Computed properties of Cs3KRb2Au3Cl3 (Cm)

This crystal was modelled from CsRbAuCl (R3m) by replacing 33.3% of the Rb by K in an ordered pattern.

r2SCAN: meta-GGA DFT (our DFT code), gave the structure
PBEsol: plane-wave DFT (our DFT code), relaxed for itself
PET-MAD-S 1.6: machine-learned potential, relaxed for itself

Computing times, on virtual CPUs of a shared AMD EPYC server
Method | k-points | One run
r2SCAN (our DFT code) | 3×3×3 | 1.7 min on 1 CPU
PBEsol (our DFT code) | 3×3×3 | 58 s on 1 CPU
r2SCAN+D4 (our DFT code) | 3×3×3 | 58 s on 1 CPU
SCAN+rVV10 (VASP) | 3×3×3 | not given
DD-r2SCANH (VASP) | 2×2×2 | not given
HSE06 (VASP) | 2×2×2 | not given
PET-MAD-S 1.6 | n/a | under 1 s on 1 CPU
One run is the wall time to compute the 12-atom cell from scratch, at fixed geometry with those k-points, plus any analysis of its bands, orbitals and charges, which differs between methods. One run of DD-r2SCANH (VASP) leaves out the run for its permittivity.

Band gap (eV): r2SCAN gives 3.12, PBEsol gives 2.76
Formation energy (eV/atom): r2SCAN gives −1.248, PBEsol gives −1.033, PET-MAD-S 1.6 gives −1.235
Volume per atom (Å³): r2SCAN gives 41.19, PBEsol gives 39.43, PET-MAD-S 1.6 gives 40.58
Mean static permittivity: r2SCAN gives 5.7, PBEsol gives 6.3
Bulk modulus (GPa): PBEsol gives 13, PET-MAD-S 1.6 gives 12
Harmonic-mean electron mass (m_e): r2SCAN gives 0.457, PBEsol gives 0.428

In r2SCAN the gap is direct in this ordered cell. The hybrid DD-r2SCANH in the program VASP disagrees on the band gap, giving 4.54 eV.

At 0 K, r2SCAN finds no imaginary vibration at the zone centre.

The crystal is monoclinic (Cm). Its primitive cell in extended XYZ format, in Å:
12
Lattice="0.0005 -8.377 -0.0004 -7.2555 4.1889 0.0008 2.4192 -1.3967 -8.1329" pbc="T T T"
Cl -4.779 2.759 -2.066
Cl -2.419 -1.33 -2.085
Cl -0.057 -5.617 -2.085
K -2.419 1.397 -3.796
Rb 0.005 -2.786 -3.845
Rb -4.84 -2.799 -3.845
Cs -4.837 2.793 -8.116
Cs -2.434 -1.425 -8.118
Cs 0.018 -5.557 -8.119
Au -4.769 0.037 -5.859
Au -2.416 -4.265 -5.859
Au -0.068 0.039 -5.877